Relaxed structures: NbRuIrCu

Superlattices of NbRuIrCu and NbAgIrCu were built with (001) interfaces. Each has n planes of Ru and then n of Ag, and n was varied. Indices refer to the conventional cell of the ordered crystal (Pmmm). On the tetragonal axes of the simpler crystal in which Cu and Nb aren't told apart, (001) is of the type {100}. Each stands free: its atoms and lattice relaxed, so the two kinds of layer share one in-plane lattice. The two pure crystals are given unstrained, in the same structure.

Nb2AgRuIr2Cu2 (Pmmm), 1 + 1 superlattice, relaxed in PBEsol (VASP):
{"group": "Pmmm", "cell": {"a": 3.673, "b": 4.047, "c": 7.726}, "sites": [["Ag", "1f", 0.5, 0.5, 0], ["Cu", "2r", 0, 0.5, 0.2524], ["Ir", "2s", 0.5, 0, 0.2487], ["Nb", "1a", 0, 0, 0], ["Nb", "1c", 0, 0, 0.5], ["Ru", "1h", 0.5, 0.5, 0.5]]}

Nb2AgRuIr2Cu2 (Pmmm), 2 + 2 superlattice, relaxed in r2SCAN (VASP):
{"group": "Pmmm", "cell": {"a": 3.662, "b": 4.089, "c": 15.669}, "sites": [["Ag", "2t", 0.5, 0.5, 0.1225], ["Cu", "1e", 0, 0.5, 0], ["Cu", "1g", 0, 0.5, 0.5], ["Cu", "2r", 0, 0.5, 0.2501], ["Ir", "1b", 0.5, 0, 0], ["Ir", "1d", 0.5, 0, 0.5], ["Ir", "2s", 0.5, 0, 0.249], ["Nb", "2q", 0, 0, 0.1288], ["Nb", "2q", 0, 0, 0.3778], ["Ru", "2t", 0.5, 0.5, 0.3715]]}

Nb2AgRuIr2Cu2 (Pmmm), 2 + 2 superlattice, relaxed in PBEsol (VASP):
{"group": "Pmmm", "cell": {"a": 3.666, "b": 4.033, "c": 15.558}, "sites": [["Ag", "2t", 0.5, 0.5, 0.1226], ["Cu", "1e", 0, 0.5, 0], ["Cu", "1g", 0, 0.5, 0.5], ["Cu", "2r", 0, 0.5, 0.2504], ["Ir", "1b", 0.5, 0, 0], ["Ir", "1d", 0.5, 0, 0.5], ["Ir", "2s", 0.5, 0, 0.249], ["Nb", "2q", 0, 0, 0.1286], ["Nb", "2q", 0, 0, 0.3776], ["Ru", "2t", 0.5, 0.5, 0.3717]]}

NbAgIrCu (Pmmm), unstable to distortion according to a learned potential, relaxed in PBEsol (VASP):
{"group": "Pmmm", "cell": {"a": 3.508, "b": 3.857, "c": 4.439}, "sites": [["Ag", "1g", 0, 0.5, 0.5], ["Cu", "1d", 0.5, 0, 0.5], ["Ir", "1f", 0.5, 0.5, 0], ["Nb", "1a", 0, 0, 0]]}
